Relaxed structures: CoPt2NiSi4

In CoPt2NiSi4, every Si atom was replaced by Al or V. Each began in the structure of CoPt2NiSi4, and the atoms and the lattice relaxed within its symmetry.

CoPt2NiAl4 (Pm), held on the lattice of CoPt2NiSi4, relaxed in PBE (VASP):
{"group": "Pm", "cell": {"a": 5.372, "b": 3.428, "c": 5.907, "beta": 90.15}, "sites": [["Al", "1a", 0.1798, 0, 0.6195], ["Al", "1a", 0.6736, 0, 0.8854], ["Al", "1b", 0.3332, 0.5, 0.0552], ["Al", "1b", 0.8322, 0.5, 0.4407], ["Co", "1b", 0.4773, 0.5, 0.6785], ["Ni", "1b", 0.9754, 0.5, 0.8192], ["Pt", "1a", 0.0145, 0, 0.1855], ["Pt", "1a", 0.5142, 0, 0.316]]}
